Computed properties of Ti4Ta2NbVSi8 (Cmmm)

Ti4Ta2NbVSi8 was derived from Ti2TaVSi4 (Pmm2; itself made from TiSi by substitution) by replacing 50% of the V by Nb in an ordered pattern.

Method
We optimised the atoms and lattice with plane-wave PBE, keeping the symmetry. We then ran r2SCAN+SOC on the result.

Computing times, on virtual CPUs of a shared Intel Xeon (Granite Rapids) server
Method | k-points | One run
PBE | 5×5×4 | 85 s on 1 CPU
r2SCAN+SOC | 5×5×4 | 11 min on 2 CPUs
One run is the wall time to compute the 16-atom cell from scratch, at fixed geometry with those k-points, plus any analysis of its bands, orbitals and charges, which differs between methods.

The density of states is a broadened average over interpolated bands, and can be 20% or more from the value at the Fermi level itself.

Structure
The crystal is orthorhombic (Cmmm). Its primitive cell in fractional coordinates:
a, b, c = 5.727, 5.727, 7.5 Å; α, β, γ = 90°, 90°, 76.65°
Si 0.7808 0.77 0.7505
Si 0.27 0.2808 0.7505
Si 0.7808 0.77 0.2495
Si 0.27 0.2808 0.2495
Si 0.2647 0.7647 0.2435
Si 0.7861 0.2861 0.2435
Si 0.2647 0.7647 0.7565
Si 0.7861 0.2861 0.7565
Ti 0.5254 0.0254 0.5
Ti 0.0254 0.5254 0.5
Ti 0.5254 0.5254 0
Ti 0.0254 0.0254 0
Nb 0.5254 0.0254 0
V 0.0254 0.5254 0
Ta 0.5254 0.5254 0.5
Ta 0.0254 0.0254 0.5

Properties
Property | PBE | r2SCAN+SOC
Formation energy (eV/atom) | −0.413 | n/a
Volume per atom (Å³) | 14.96 | n/a
Bulk modulus (GPa) | 150 | n/a
Density of states within 0.4 eV of E_F (states/eV per atom) | 0.56 | 0.50
Shear modulus (GPa) | 73 | n/a

It has no band gap in PBE. The machine-learned potential SevenNet-0 has no result, as it relaxes the crystal to another structure.

Stability
At 0 K, PBE finds no imaginary vibration at the zone centre.